Relaxed structures: Ti

Biaxial strain was applied to pure Ti in the (0001) plane. Positive strain is tensile. The atoms and the rest of the lattice relaxed, so that the only stress is the imposed one.

Ti (P63/mmc), -1% biaxial strain in the (0001) plane, relaxed in PBE (VASP):
{"group": "P6_3/mmc", "cell": {"a": 2.904, "c": 4.68}, "sites": [["Ti", "2c", "1/3", "2/3", 0.25]]}

Ti (P63/mmc), -1% biaxial strain in the (0001) plane, relaxed in PBEsol (GPAW):
{"group": "P6_3/mmc", "cell": {"a": 2.869, "c": 4.623}, "sites": [["Ti", "2c", "1/3", "2/3", 0.25]]}

Ti (P63/mmc), -0.5% biaxial strain in the (0001) plane, relaxed in PBE (VASP):
{"group": "P6_3/mmc", "cell": {"a": 2.919, "c": 4.661}, "sites": [["Ti", "2c", "1/3", "2/3", 0.25]]}

Ti (P63/mmc), -0.5% biaxial strain in the (0001) plane, relaxed in PBEsol (GPAW):
{"group": "P6_3/mmc", "cell": {"a": 2.884, "c": 4.603}, "sites": [["Ti", "2c", "1/3", "2/3", 0.25]]}

Ti (P63/mmc), +0.5% biaxial strain in the (0001) plane, relaxed in PBE (VASP):
{"group": "P6_3/mmc", "cell": {"a": 2.948, "c": 4.621}, "sites": [["Ti", "2c", "1/3", "2/3", 0.25]]}

Ti (P63/mmc), +0.5% biaxial strain in the (0001) plane, relaxed in PBEsol (GPAW):
{"group": "P6_3/mmc", "cell": {"a": 2.913, "c": 4.565}, "sites": [["Ti", "2c", "1/3", "2/3", 0.25]]}

Ti (P63/mmc), +1% biaxial strain in the (0001) plane, relaxed in PBE (VASP):
{"group": "P6_3/mmc", "cell": {"a": 2.963, "c": 4.601}, "sites": [["Ti", "2c", "1/3", "2/3", 0.25]]}

Ti (P63/mmc), +1% biaxial strain in the (0001) plane, relaxed in PBEsol (GPAW):
{"group": "P6_3/mmc", "cell": {"a": 2.927, "c": 4.546}, "sites": [["Ti", "2c", "1/3", "2/3", 0.25]]}

Ti (P63/mmc), +1% biaxial strain in the (0001) plane, relaxed in r2SCAN (VASP):
{"group": "P6_3/mmc", "cell": {"a": 2.965, "c": 4.602}, "sites": [["Ti", "2c", "1/3", "2/3", 0.25]]}

Ti (P63/mmc), +1% biaxial strain in the (0001) plane, other dimensions held, relaxed in PBE (VASP):
{"group": "P6_3/mmc", "cell": {"a": 2.963, "c": 4.641}, "sites": [["Ti", "2c", "1/3", "2/3", 0.25]]}

Ti (P63/mmc), +1% biaxial strain in the (0001) plane, other dimensions held, relaxed in PBEsol (GPAW):
{"group": "P6_3/mmc", "cell": {"a": 2.927, "c": 4.584}, "sites": [["Ti", "2c", "1/3", "2/3", 0.25]]}
